MgCd6Se5Te2 (R3m)

This crystal was modelled from MgZn6Se5Te2 (R3m; itself made from ZnSe by substitution) by replacing Zn by Cd.

Method
VASP relaxed the cell in r2SCAN, with PBE PAW potentials (Mg, Se, Cd, Te), a 500 eV cutoff, Gaussian smearing of 0.1 eV. A copy was also relaxed with PBEsol (VASP) and the machine-learned potential PET-OMat-S.

Computing times, on virtual CPUs of a shared Intel Xeon server
Method | k-points | One run
r2SCAN (VASP) | 8×8×8 | 16 min on 16 CPUs
PBEsol (VASP) | 8×8×8 | 3 min on 16 CPUs
PET-OMat-S | n/a | under 1 s on 1 CPU
One run is the wall time to compute the 14-atom cell from scratch, at fixed geometry with those k-points, plus any analysis of its bands, orbitals and charges, which differs between methods.

Spin-orbit coupling is left out of the properties listed below, though the crystal holds Te.

Structure
The crystal is trigonal (R3m). Its primitive cell in POSCAR format:
MgCd6Se5Te2
1.0
-4.4174 0 0
-2.2087 -3.8256 0
0 2.5504 25.1926
Mg Cd Se Te
1 6 5 2
Direct
0.29 0.4201 0.1301
0.0018 0.9965 0.9947
0.5725 0.8551 0.2826
0.8535 0.2931 0.4396
0.1404 0.7191 0.5787
0.4275 0.145 0.7175
0.7146 0.5708 0.8561
0.3239 0.3521 0.0282
0.1756 0.6487 0.4731
0.4627 0.0746 0.6118
0.7498 0.5004 0.7505
0.0369 0.9261 0.8892
0.6098 0.7805 0.1707
0.8909 0.2181 0.3272

Properties
Property | Method and value
Band gap (eV) | r2SCAN gives 0.51, PBEsol gives 0.05
Formation energy (eV/atom) | r2SCAN gives −0.765, PBEsol gives −0.567, PET-OMat-S gives −0.635
Volume per atom (Å³) | r2SCAN gives 30.41, PBEsol gives 29.73, PET-OMat-S gives 31.35
Bulk modulus (GPa) | PET-OMat-S gives 41

In r2SCAN the gap is direct; the valence edge is mainly Te p; the conduction edge is mainly Cd s and Se s.

Stability
At 0 K, PET-OMat-S finds no imaginary vibration in a supercell of 56 atoms.